Relaxed structures: Rb2GeF6

One point defect at a time was put into Rb2GeF6: F vacancy (5-fold site); Ge vacancy; Rb interstitial. The perfect cell has 36 atoms. Its lattice was held, and the atoms relaxed.

Rb2GeF6 (P63mc), relaxed in r2SCAN:
{"group": "P6_3mc", "cell": {"a": 5.929, "c": 9.629}, "sites": [["F", "6c", 0.0477, 0.5239, 0.5366], ["F", "6c", 0.1873, 0.3746, 0.7509], ["Ge", "2b", "1/3", "2/3", 0.6466], ["Rb", "2a", 0, 0, 0.487], ["Rb", "2b", "1/3", "2/3", 0.264]]}

A neutral F vacancy (5-fold site) in Rb2GeF6 (P63mc), 36-atom cell, spin-polarized, relaxed in r2SCAN:
35
Lattice="5.9291 0 0 -2.9646 5.1348 0 0 0 19.2571" pbc="T T T"
Rb 5.917 0.007 0.132
Rb 0.047 3.396 2.271
F 1.712 0.935 2.392
F 4.307 0.937 2.365
F 3.01 3.185 2.392
Ge 3.019 1.68 3.388
F 3.035 0.206 4.439
F 4.303 2.404 4.439
F 1.762 2.406 4.464
Rb -2.876 5.084 4.975
Rb 3.116 1.624 7.049
F -1.104 4.061 7.202
F 0.156 1.756 7.282
F 1.522 4.122 7.282
Ge 0.134 3.346 8.29
F -1.269 2.636 9.337
F 0.047 4.916 9.337
Rb -2.938 5.119 9.696
Rb -0.137 3.502 11.931
F 1.555 1.036 11.993
F 4.156 1.023 12.048
F 2.845 3.27 11.993
Ge 2.845 1.781 13.018
F 2.824 0.321 14.087
F 1.565 2.52 14.058
F 4.099 2.529 14.087
Rb 5.816 0.065 14.573
Rb 2.911 1.742 16.716
F -0.051 1.955 16.819
F -1.351 4.203 16.843
F 1.246 4.202 16.819
Ge -0.044 3.448 17.834
F -1.301 2.706 18.898
F 1.238 2.708 18.876
F -0.03 4.909 18.898

A neutral F vacancy (5-fold site) in Rb2GeF6 (P63mc), 36-atom cell, spin-polarized, relaxed in PBEsol:
35
Lattice="5.9398 0 0 -2.9699 5.144 0 0 0 19.3865" pbc="T T T"
Rb 5.928 0.007 0.128
Rb 0.046 3.403 2.296
F 1.707 0.934 2.413
F 4.319 0.936 2.382
F 3.014 3.199 2.413
Ge 3.024 1.683 3.413
F 3.042 0.2 4.47
F 1.761 2.413 4.497
F 4.317 2.41 4.47
Rb -2.876 5.09 5.01
Rb 3.14 1.616 7.099
F -1.095 4.061 7.231
F 0.191 1.722 7.35
F 1.574 4.117 7.35
Ge 0.14 3.348 8.34
F -1.266 2.628 9.405
F 0.061 4.927 9.405
Rb -2.939 5.126 9.746
Rb -0.154 3.519 12.018
F 1.544 1.04 12.06
F 4.162 1.026 12.143
F 2.841 3.287 12.06
Ge 2.832 1.794 13.1
F 1.537 2.542 14.132
F 2.802 0.33 14.183
F 4.085 2.552 14.183
Rb 5.812 0.074 14.661
Rb 2.916 1.746 16.835
F -0.05 1.951 16.932
F 1.255 4.212 16.932
F -1.359 4.214 16.959
Ge -0.043 3.454 17.953
F -1.307 2.707 19.024
F 1.247 2.709 19.002
F -0.028 4.923 19.024

A neutral Ge vacancy in Rb2GeF6 (P63mc), 36-atom cell, spin-polarized, relaxed in r2SCAN (doubtful: the cell, or its vacuum, may be too small for this result):
35
Lattice="5.9291 0 0 -2.9646 5.1348 0 0 0 19.2571" pbc="T T T"
Rb 2.951 5.068 0.043
Rb -0.013 3.412 2.194
F 1.651 0.959 2.306
F 4.251 0.959 2.306
F 2.951 3.202 2.304
Ge 2.951 1.704 3.313
F 2.951 0.244 4.364
F 1.679 2.452 4.365
F 4.223 2.452 4.365
Rb 5.916 0.003 4.62
Rb 2.951 2.074 7.039
F -0.013 1.05 7.189
F -1.595 4.81 7.19
F 1.568 4.81 7.19
F -1.481 2.613 9.461
F 1.454 2.613 9.461
F 2.951 1.412 9.747
Rb 5.916 0.006 9.812
Rb -0.013 3.265 11.951
F 1.646 0.8 12.129
F 4.257 0.8 12.129
F 2.951 3.07 12.137
Ge 2.951 1.563 13.118
F 2.951 0.096 14.177
F 1.676 2.293 14.177
F 4.226 2.293 14.177
Rb 2.951 4.993 14.583
Rb 2.951 1.614 16.734
F -1.314 4.077 16.833
F 1.288 4.077 16.833
F -0.013 1.822 16.85
Ge -0.013 3.332 17.832
F -1.283 2.611 18.902
F 1.256 2.611 18.902
F -0.013 4.808 18.885

A neutral Ge vacancy in Rb2GeF6 (P63mc), 36-atom cell, spin-polarized, relaxed in PBEsol (doubtful: the cell, or its vacuum, may be too small for this result):
35
Lattice="5.9398 0 0 -2.9699 5.144 0 0 0 19.3865" pbc="T T T"
Rb 2.956 5.076 0.041
Rb -0.013 3.408 2.213
F 1.646 0.958 2.324
F 4.267 0.958 2.324
F 2.956 3.214 2.344
Ge 2.956 1.695 3.344
F 2.956 0.211 4.377
F 1.678 2.437 4.412
F 4.235 2.437 4.412
Rb 2.956 5.138 4.657
Rb 2.956 2.11 7.102
F -0.013 1.06 7.239
F -1.589 4.874 7.226
F 1.562 4.874 7.226
F -1.467 2.661 9.512
F 1.44 2.661 9.512
F 2.956 1.516 9.837
Rb 2.956 5.141 9.841
Rb -0.013 3.243 12.03
F 1.646 0.788 12.19
F 4.267 0.788 12.19
F 2.956 3.077 12.246
Ge 2.956 1.542 13.202
F 2.956 0.053 14.246
F 1.672 2.259 14.277
F 4.241 2.259 14.277
Rb 2.956 4.979 14.669
Rb 2.956 1.612 16.848
F -1.323 4.087 16.95
F 1.296 4.087 16.95
F -0.013 1.817 16.97
Ge -0.013 3.338 17.956
F -1.291 2.614 19.031
F 1.265 2.614 19.031
F -0.013 4.823 19.014

A neutral Rb interstitial in Rb2GeF6 (P63mc), 36-atom cell, spin-polarized, relaxed in r2SCAN:
37
Lattice="5.9291 0 0 -2.9646 5.1348 0 0 0 19.2571" pbc="T T T"
F 1.552 0.896 1.798
F 4.377 0.896 1.798
F 2.965 3.343 1.798
Rb 0 3.423 1.786
Ge 2.965 1.712 2.764
Rb 0 0 3.879
F 2.965 0.193 3.96
F 1.649 2.471 3.96
F 4.28 2.471 3.96
Rb 0 3.423 5.616
Rb 2.965 1.712 7.806
F 0 1.919 7.866
F -1.302 4.175 7.866
F 1.302 4.175 7.866
Ge 0 3.423 8.916
F -1.292 2.677 9.919
F 1.292 2.677 9.919
F 0 4.915 9.919
Rb 0 0 10.201
F 1.66 0.958 12.241
F 4.269 0.958 12.241
F 2.965 3.218 12.241
Rb 0 3.423 12.37
Ge 2.965 1.712 13.226
F 2.965 0.25 14.28
F 1.699 2.442 14.28
F 4.23 2.442 14.28
Rb 0 0 14.586
F 0 1.92 16.601
F -1.302 4.175 16.601
F 1.302 4.175 16.601
Rb 2.965 1.712 16.719
Ge 0 3.423 17.588
F -1.267 2.692 18.643
F 1.267 2.692 18.643
F 0 4.886 18.643
Rb 0 0 18.937

A neutral Rb interstitial in Rb2GeF6 (P63mc), 36-atom cell, spin-polarized, relaxed in PBEsol:
37
Lattice="5.9398 0 0 -2.9699 5.144 0 0 0 19.3865" pbc="T T T"
F 1.551 0.896 1.831
F 4.389 0.896 1.831
Rb 0 3.429 1.793
F 2.97 3.353 1.831
Ge 2.97 1.715 2.81
Rb 0 0 3.883
F 2.97 0.18 4.007
F 1.641 2.482 4.007
F 4.299 2.482 4.007
Rb 0 3.429 5.658
Rb 2.97 1.715 7.903
F 0 1.91 7.892
F -1.316 4.189 7.892
F 1.316 4.189 7.892
Ge 0 3.429 8.952
F -1.301 2.678 9.968
F 1.301 2.678 9.968
F 0 4.932 9.968
Rb 0 0 10.272
F 1.655 0.956 12.319
F 4.284 0.956 12.319
F 2.97 3.233 12.319
Rb 0 3.429 12.438
Ge 2.97 1.715 13.309
F 2.97 0.243 14.369
F 1.695 2.45 14.369
F 4.244 2.45 14.369
Rb 0 0 14.692
F 0 1.914 16.717
F -1.312 4.187 16.717
F 1.312 4.187 16.717
Rb 2.97 1.715 16.824
Ge 0 3.429 17.708
F -1.275 2.693 18.769
F 1.275 2.693 18.769
F 0 4.902 18.769
Rb 0 0 19.083
